Relaxed structures: CaSO4

One point defect at a time was put into CaSO4: O vacancy (site 1 of 4); O vacancy (site 3 of 4); O interstitial. The perfect cell has 24 atoms. Its lattice was held, and the atoms relaxed.

CaSO4 (P21/c), relaxed in r2SCAN+rVV10:
{"group": "P2_1/c", "cell": {"a": 6.328, "b": 6.853, "c": 8.057, "beta": 126.77}, "sites": [["Ca", "4e", 0.1811, 0.1562, 0.2791], ["O", "4e", 0.1309, 0.6662, 0.6206], ["O", "4e", 0.1963, 0.5093, 0.2489], ["O", "4e", 0.3327, 0.6025, 0.0309], ["O", "4e", 0.4173, 0.2103, 0.1238], ["S", "4e", 0.3121, 0.6627, 0.1969]]}

A neutral O vacancy (site 1 of 4) in CaSO4 (P21/c), 24-atom cell, relaxed in HSE06:
23
Lattice="-6.386 0 -0.004 -1.5862 0 -6.5517 0 -6.9291 0" pbc="T T T"
O -5.996 -2.805 -6.379
O -7.677 -1.19 -5.784
O -5.848 -5.467 -5.683
S -6.884 -2.351 -5.295
Ca -3.735 -2.273 -5.265
O -1.47 -3.387 -4.902
O -3.992 -6.754 -4.842
Ca -1.715 -5.897 -4.637
S -5 -5.737 -4.516
O -6 -1.974 -4.179
O -4.277 -4.541 -4.025
O -5.94 -6.175 -3.467
O -2.139 -0.884 -3.117
O -1.893 -4.978 -2.393
S -3.038 -1.323 -1.968
Ca -6.362 -1.021 -1.881
O -6.466 -3.502 -1.697
O -4.062 -0.231 -1.723
Ca -4.189 -4.756 -1.348
S -1.025 -4.551 -1.284
O -0.203 -5.675 -0.759
O -2.071 -1.27 -0.796
O -1.947 -4.101 -0.23

A neutral O vacancy (site 1 of 4) in CaSO4 (P21/c), 24-atom cell, relaxed in PBEsol:
23
Lattice="-6.3355 0 0.008 -1.5615 0 -6.4965 0 -6.8827 0" pbc="T T T"
O -5.903 -2.783 -6.33
O -5.818 -5.429 -5.651
O -7.615 -1.168 -5.733
S -6.804 -2.333 -5.236
Ca -3.666 -2.248 -5.189
O -3.938 -6.71 -4.796
O -1.446 -3.383 -4.849
Ca -1.691 -5.857 -4.613
S -4.957 -5.684 -4.473
O -5.913 -1.942 -4.112
O -4.229 -4.472 -3.982
O -5.908 -6.114 -3.408
O -2.114 -0.919 -3.118
O -1.906 -4.965 -2.385
S -3.02 -1.339 -1.942
Ca -6.311 -1.02 -1.854
O -6.402 -3.475 -1.682
O -4.047 -0.225 -1.707
Ca -4.166 -4.714 -1.352
S -1.024 -4.53 -1.271
O -2.034 -1.256 -0.767
O -0.193 -5.661 -0.737
O -1.955 -4.073 -0.208

A neutral O vacancy (site 1 of 4) in CaSO4 (P21/c), 24-atom cell, relaxed in r2SCAN:
23
Lattice="-6.3567 0 0.0171 -1.5573 0 -6.498 0 -6.8929 0" pbc="T T T"
O -5.922 -2.784 -6.312
O -7.624 -1.177 -5.722
O -5.825 -5.436 -5.645
S -6.815 -2.334 -5.225
Ca -3.666 -2.249 -5.17
O -3.96 -6.714 -4.794
O -1.427 -3.381 -4.845
Ca -1.7 -5.856 -4.622
S -4.97 -5.69 -4.473
O -5.933 -1.94 -4.105
O -4.241 -4.485 -3.989
O -5.911 -6.112 -3.407
O -2.13 -0.924 -3.118
O -1.904 -4.974 -2.376
S -3.026 -1.341 -1.945
Ca -6.321 -1.023 -1.839
O -6.436 -3.489 -1.671
O -4.043 -0.232 -1.706
Ca -4.182 -4.713 -1.359
S -1.028 -4.54 -1.267
O -2.048 -1.271 -0.775
O -0.2 -5.668 -0.74
O -1.946 -4.086 -0.204

A neutral O vacancy (site 1 of 4) in CaSO4 (P21/c), 24-atom cell, relaxed in r2SCAN+rVV10:
23
Lattice="-6.3283 0 0.0307 -1.5364 0 -6.4461 0 -6.8531 0" pbc="T T T"
O -5.869 -2.764 -6.255
O -7.574 -1.164 -5.663
O -5.799 -5.402 -5.604
S -6.761 -2.318 -5.167
Ca -3.618 -2.23 -5.096
O -3.934 -6.67 -4.752
O -1.396 -3.368 -4.796
Ca -1.688 -5.818 -4.598
S -4.944 -5.647 -4.433
O -4.214 -4.439 -3.952
O -5.879 -1.919 -4.048
O -5.882 -6.061 -3.361
O -2.125 -0.951 -3.106
O -1.907 -4.955 -2.36
S -3.013 -1.351 -1.92
Ca -6.286 -1.021 -1.805
O -6.408 -3.47 -1.651
O -4.024 -0.235 -1.688
Ca -4.169 -4.676 -1.361
S -1.028 -4.52 -1.254
O -2.03 -1.266 -0.758
O -0.199 -5.646 -0.729
O -1.94 -4.065 -0.188

A neutral O vacancy (site 3 of 4) in CaSO4 (P21/c), 24-atom cell, relaxed in HSE06:
23
Lattice="-6.386 0 -0.004 -1.5862 0 -6.5517 0 -6.9291 0" pbc="T T T"
O -7.719 -1.282 -5.89
O -5.805 -5.381 -5.707
S -6.868 -2.508 -5.496
Ca -3.6 -2.297 -5.019
O -3.971 -6.757 -4.895
O -1.517 -3.435 -4.856
Ca -1.675 -5.87 -4.728
S -4.989 -5.758 -4.543
O -5.933 -2.068 -4.397
O -4.278 -4.598 -3.965
O -5.953 -6.276 -3.549
O -2.13 -0.841 -3.04
O -1.886 -4.966 -2.401
O -3.884 -2.29 -2.271
Ca -6.278 -1.121 -1.934
S -3.045 -1.115 -1.91
O -3.991 -0.017 -1.671
O -6.458 -3.525 -1.647
Ca -4.165 -4.567 -1.434
S -1.056 -4.559 -1.262
O -0.273 -5.702 -0.729
O -2.208 -1.375 -0.745
O -1.994 -4.068 -0.236

A neutral O vacancy (site 3 of 4) in CaSO4 (P21/c), 24-atom cell, relaxed in PBEsol:
23
Lattice="-6.3355 0 0.008 -1.5615 0 -6.4965 0 -6.8827 0" pbc="T T T"
O -7.647 -1.255 -5.837
O -5.782 -5.343 -5.672
S -6.781 -2.492 -5.438
Ca -3.544 -2.282 -4.96
O -3.928 -6.73 -4.858
O -1.493 -3.43 -4.808
Ca -1.661 -5.833 -4.694
S -4.948 -5.715 -4.501
O -5.851 -2.043 -4.318
O -4.22 -4.544 -3.931
O -5.92 -6.218 -3.486
O -2.091 -0.844 -3.044
O -1.9 -4.936 -2.397
O -3.86 -2.296 -2.252
Ca -6.217 -1.109 -1.898
S -3.008 -1.111 -1.894
O -6.396 -3.49 -1.623
O -3.965 -0.005 -1.649
Ca -4.145 -4.536 -1.42
S -1.058 -4.532 -1.249
O -0.265 -5.687 -0.716
O -2.149 -1.367 -0.726
O -2.005 -4.04 -0.211

A neutral O vacancy (site 3 of 4) in CaSO4 (P21/c), 24-atom cell, relaxed in r2SCAN:
23
Lattice="-6.3567 0 0.0171 -1.5573 0 -6.498 0 -6.8929 0" pbc="T T T"
O -7.651 -1.251 -5.819
O -5.79 -5.363 -5.668
S -6.791 -2.479 -5.416
Ca -3.555 -2.29 -4.949
O -3.95 -6.738 -4.848
O -1.473 -3.423 -4.814
Ca -1.669 -5.84 -4.696
S -4.96 -5.721 -4.501
O -5.877 -2.032 -4.292
O -4.229 -4.551 -3.95
O -5.92 -6.205 -3.477
O -2.101 -0.849 -3.034
O -1.903 -4.945 -2.395
O -3.852 -2.302 -2.247
Ca -6.232 -1.108 -1.89
S -3.01 -1.12 -1.889
O -6.435 -3.501 -1.619
O -3.962 -0.02 -1.645
Ca -4.171 -4.552 -1.423
S -1.065 -4.542 -1.254
O -0.271 -5.692 -0.729
O -2.16 -1.374 -0.726
O -1.999 -4.061 -0.213

A neutral O vacancy (site 3 of 4) in CaSO4 (P21/c), 24-atom cell, relaxed in r2SCAN+rVV10:
23
Lattice="-6.3283 0 0.0307 -1.5364 0 -6.4461 0 -6.8531 0" pbc="T T T"
O -7.591 -1.232 -5.76
O -5.77 -5.334 -5.626
S -6.733 -2.459 -5.356
Ca -3.521 -2.279 -4.891
O -3.929 -6.705 -4.808
O -1.444 -3.406 -4.773
Ca -1.662 -5.809 -4.665
S -4.935 -5.683 -4.462
O -5.83 -2.012 -4.224
O -4.198 -4.513 -3.922
O -5.889 -6.153 -3.426
O -2.08 -0.85 -3.018
O -1.909 -4.917 -2.386
O -3.827 -2.298 -2.222
Ca -6.193 -1.099 -1.858
S -2.984 -1.118 -1.867
O -6.41 -3.478 -1.596
O -3.935 -0.019 -1.619
Ca -4.167 -4.526 -1.411
S -1.068 -4.52 -1.246
O -0.273 -5.672 -0.729
O -2.129 -1.369 -0.708
O -1.998 -4.045 -0.198

A neutral O interstitial in CaSO4 (P21/c), 24-atom cell, relaxed in HSE06:
25
Lattice="-6.386 0 -0.004 -1.5862 0 -6.5517 0 -6.9291 0" pbc="T T T"
O -5.958 -2.905 -6.317
O -7.74 -1.29 -5.93
O -5.926 -5.494 -5.455
S -6.942 -2.388 -5.349
O -3.976 -6.836 -5.054
Ca -3.766 -2.392 -5.115
O -1.534 -3.422 -4.971
Ca -1.785 -5.804 -4.866
S -4.863 -5.801 -4.496
O -4.029 -4.607 -4.204
O -6.12 -1.957 -4.207
O -1.731 -0.657 -3.39
O -5.451 -6.207 -3.217
O -1.69 -4.803 -2.614
O -2.798 -0.081 -2.641
O -3.867 -2.249 -2.407
Ca -6.386 -1.102 -1.931
O -6.384 -3.478 -1.551
S -3.3 -1.144 -1.641
Ca -4.244 -4.668 -1.361
S -1.01 -4.536 -1.366
O -4.288 -0.349 -0.955
O -0.263 -5.712 -0.828
O -2.148 -1.516 -0.849
O -2.036 -4.174 -0.372

A neutral O interstitial in CaSO4 (P21/c), 24-atom cell, relaxed in PBEsol:
25
Lattice="-6.3355 0 0.008 -1.5615 0 -6.4965 0 -6.8827 0" pbc="T T T"
O -5.859 -2.878 -6.265
O -7.682 -1.268 -5.886
O -5.892 -5.433 -5.434
S -6.864 -2.365 -5.294
O -3.935 -6.797 -5.028
Ca -3.697 -2.36 -5.048
O -1.507 -3.414 -4.921
Ca -1.775 -5.77 -4.832
S -4.829 -5.752 -4.46
O -3.981 -4.556 -4.144
O -6.037 -1.918 -4.144
O -1.713 -0.681 -3.39
O -5.435 -6.158 -3.173
O -1.722 -4.755 -2.591
O -2.784 -0.075 -2.628
O -3.852 -2.266 -2.384
Ca -6.334 -1.094 -1.908
S -3.275 -1.152 -1.609
O -6.307 -3.454 -1.525
Ca -4.194 -4.638 -1.366
S -1.003 -4.511 -1.342
O -4.26 -0.332 -0.918
O -0.254 -5.71 -0.821
O -2.1 -1.523 -0.827
O -2.019 -4.15 -0.317

A neutral O interstitial in CaSO4 (P21/c), 24-atom cell, relaxed in r2SCAN:
25
Lattice="-6.3567 0 0.0171 -1.5573 0 -6.498 0 -6.8929 0" pbc="T T T"
O -5.876 -2.883 -6.258
O -7.684 -1.281 -5.877
O -5.901 -5.438 -5.431
S -6.868 -2.372 -5.289
O -3.954 -6.791 -5.025
Ca -3.687 -2.352 -5.027
O -1.483 -3.415 -4.918
Ca -1.775 -5.774 -4.83
S -4.848 -5.756 -4.459
O -4.01 -4.566 -4.131
O -6.047 -1.924 -4.145
O -1.731 -0.704 -3.4
O -5.458 -6.173 -3.186
O -1.736 -4.758 -2.573
O -2.793 -0.083 -2.627
O -3.86 -2.255 -2.371
Ca -6.348 -1.1 -1.896
S -3.28 -1.145 -1.606
O -6.336 -3.473 -1.521
Ca -4.195 -4.644 -1.376
S -1.007 -4.521 -1.336
O -4.257 -0.331 -0.915
O -0.267 -5.721 -0.83
O -2.113 -1.519 -0.828
O -2.004 -4.157 -0.305

A neutral O interstitial in CaSO4 (P21/c), 24-atom cell, relaxed in r2SCAN+rVV10:
25
Lattice="-6.3283 0 0.0307 -1.5364 0 -6.4461 0 -6.8531 0" pbc="T T T"
O -5.817 -2.861 -6.205
O -7.631 -1.268 -5.82
O -5.873 -5.39 -5.404
S -6.809 -2.357 -5.235
O -3.933 -6.745 -4.991
Ca -3.633 -2.323 -4.956
O -1.448 -3.4 -4.871
Ca -1.76 -5.742 -4.796
S -4.83 -5.714 -4.425
O -3.995 -4.529 -4.075
O -5.99 -1.906 -4.092
O -1.735 -0.727 -3.391
O -5.456 -6.137 -3.162
O -2.784 -0.087 -2.609
O -1.757 -4.719 -2.544
O -3.842 -2.253 -2.342
Ca -6.315 -1.098 -1.867
S -3.261 -1.143 -1.578
O -6.299 -3.46 -1.499
Ca -4.161 -4.618 -1.379
S -1.004 -4.499 -1.317
O -4.233 -0.323 -0.889
O -0.272 -5.71 -0.83
O -2.089 -1.513 -0.808
O -1.981 -4.135 -0.268
